Computed properties of TiBiFeRuO6 (R3)

This crystal was modelled from TiBiRu2O6 (R3; itself made from BiFeO3 by substitution) by replacing 50% of the Ru by Fe in an ordered pattern.

GPAW relaxed the cell in PBEsol, with GPAW's PBE PAW data sets, plane waves to 800 eV, Gaussian smearing of 0.1 eV. A copy was also relaxed with the machine-learned potential SevenNet-l3i5.

Computing times, on virtual CPUs of a shared server
Method | k-points | One run
PBEsol (GPAW) | 7×7×7 | 6.7 min on 8 CPUs
r2SCAN (VASP) | 7×7×7 | not given
HSE06 (VASP) | 4×4×4 | not given
SevenNet-l3i5 | n/a | under 1 s on 1 CPU
One run is the wall time to compute the 10-atom cell from scratch, at fixed geometry with those k-points, plus any analysis of its bands, orbitals and charges, which differs between methods.

The density of states is a broadened average over interpolated bands, and can be 20% or more from the value at the Fermi level itself. PBEsol often misses the gap of magnetic compounds like this one. The spins were started parallel, and another order may lie lower.

The crystal is trigonal (R3). Its primitive cell in POSCAR format:
TiBiFeRuO6
1.0
-4.1949 2.564 2.6557
-0.6918 5.5448 0
-4.1949 2.564 -2.6557
O Ti Fe Ru Bi
6 1 1 1 1
Direct
0.0544 0.8636 0.4239
0.8636 0.4239 0.0544
0.4239 0.0544 0.8636
0.6211 0.9686 0.2872
0.9686 0.2872 0.6211
0.2872 0.6211 0.9686
0.0138 0.0138 0.0138
0.2214 0.2214 0.2214
0.7041 0.7041 0.7041
0.4957 0.4957 0.4957

At 0 K, SevenNet-l3i5 finds no imaginary vibration in a supercell of 80 atoms. Its PBEsol energy of mixing from TiBiRu2O6 and TiBiFe2O6 in the R3 structure is −16 meV/atom.

Property | PBEsol | SevenNet-l3i5
Formation energy (eV/atom) | −1.558 | n/a
Spin moment per atom (μB) | 0.50 | n/a
Volume per atom (Å³) | 11.41 | 12.25
Bulk modulus (GPa) | n/a | 135
Density of states within 0.4 eV of E_F (states/eV per atom) | 0.58 | n/a

It has no band gap in PBEsol, and the states at the Fermi level are mainly Fe d and Ru d.